Crystal record: Fe7Pd (Pmmm)

This crystal was modelled from Fe7Ni (Pmmm; itself made from Fe by substitution) by replacing Ni by Pt, then replacing Pt by Pd.

How was it computed?
Structure relaxed by PBEsol in the program VASP. Also run on that structure: the hybrid HSE06 (our DFT code). Relaxed separately: the machine-learned potential MACE-MPA-0.

Computing times, on virtual CPUs of a shared AMD EPYC server
Method | k-points | One run
PBEsol (VASP) | 12×8×4 | not given
v2-sregTM (VASP) | 12×8×4 | not given
r2SCAN (our DFT code) | 12×8×4 | 63 s on 2 CPUs
HSE06 (our DFT code) | 10×7×3 | 91 s on 8 CPUs
MACE-MPA-0 | n/a | under 1 s on 1 CPU
PBEsol+DMFT (w2dynamics) | 12×8×4 | not given
One run is the wall time to compute the 8-atom cell from scratch, at fixed geometry with those k-points, plus any analysis of its bands, orbitals and charges, which differs between methods. DMFT's k-points and times are for primitive cells, which can have fewer atoms, and one run covers its bands and all the iterations of its loop.

The anisotropy is the energy with the spins across an axis, as a mean over such directions, less that with them along it. Here that axis is the orthorhombic axis of 8.06 Å. It is the spin-orbit part alone, with no dipolar or shape energy, for a perfectly ordered crystal at 0 K, from the magnetic force theorem on a finer k-mesh than the one listed (in the first method, 23×16×8). In tests on 17 metals, PBEsol gave the measured sign for 16, but came within a factor of two for only 10. HSE06 tends to make a metal's bands too wide and its moments too large, so a GGA is often nearer to measurement. The spins were started parallel, and another order may lie lower.

Where are the atoms?
The crystal is orthorhombic (Pmmm). Its primitive cell in POSCAR format:
Fe7Pd
1.0
-2.8572 0 0
0 -4.0655 0
0 0 8.0589
Fe Pd
7 1
Direct
0 0 0.7477
0.5 0.5 0.7368
0.5 0 0.5
0 0.5 0.5
0 0 0.2523
0.5 0.5 0.2632
0.5 0 0
0 0.5 0

What does the calculation predict?
Property | Method and value
Formation energy (eV/atom) | PBEsol gives 0.067, MACE-MPA-0 gives 0.040
Spin moment per atom (μB) | PBEsol gives 2.24, HSE06 gives 2.58
Volume per atom (Å³) | PBEsol gives 11.70, MACE-MPA-0 gives 12.44
Magnetocrystalline anisotropy (positive for an easy axis), in meV/atom | PBEsol gives 0.006

It has no band gap in PBEsol, and the states at the Fermi level are mainly Fe d. It has none in HSE06 either. Dynamical mean-field theory (PBEsol+DMFT in w2dynamics; U = 6.6 eV and J = 0.82 eV on Fe d; U = 5.1 eV and J = 0.7 eV on Pd d) describes the paramagnet at 600 K. Such results depend on U and J. The paramagnet is a bad metal, in which d electrons of Fe scatter too strongly to form quasiparticles, so it has no mass enhancement. It has unscreened d moments of up to 2.4 μB.

What is known of its stability?
At 0 K, PBEsol in our DFT code finds no imaginary vibration at the zone centre. In PBEsol it is unstable against its elements.